Orthorhombic Sn2GeC from first principles

Sn2GeC was derived from Sn2GeSi (I212121; itself made from Si by substitution) by replacing Si by C.

Method
PBEsol: plane-wave DFT (GPAW), gave the structure
PET-OMat-S: machine-learned potential, relaxed for itself

Computing times, on virtual CPUs of a shared server
Method | k-points | One run
PBEsol (GPAW) | 8×8×8 | 3.1 min on 6 CPUs
PET-OMat-S | n/a | under 1 s on 1 CPU
One run is the wall time to compute the 8-atom cell from scratch, at fixed geometry with those k-points, plus any analysis of its bands, orbitals and charges, which differs between methods.

The formation energy's elemental references include diamond-cubic C.

Structure
The crystal is orthorhombic (I212121). Its primitive cell in extended XYZ format, in Å:
8
Lattice="-2.8545 2.7781 5.2828 2.8545 -2.7781 5.2828 2.8545 2.7781 -5.2828" pbc="T T T"
C 2.855 1.389 1.463
C 2.855 -1.389 3.82
Ge 0.925 0 7.924
Ge 1.93 0 2.641
Sn 0 4.167 1.426
Sn 4.282 0.494 0
Sn 0 1.389 3.856
Sn 1.427 2.284 0

Properties
Property | PBEsol | PET-OMat-S
Formation energy (eV/atom) | 0.541 | 0.568
Volume per atom (Å³) | 20.95 | 21.91
Bulk modulus (GPa) | n/a | 70

It has no band gap in PBEsol.

Stability
At 0 K, PET-OMat-S finds no imaginary vibration in a supercell of 64 atoms. In PBEsol it is unstable against its elements.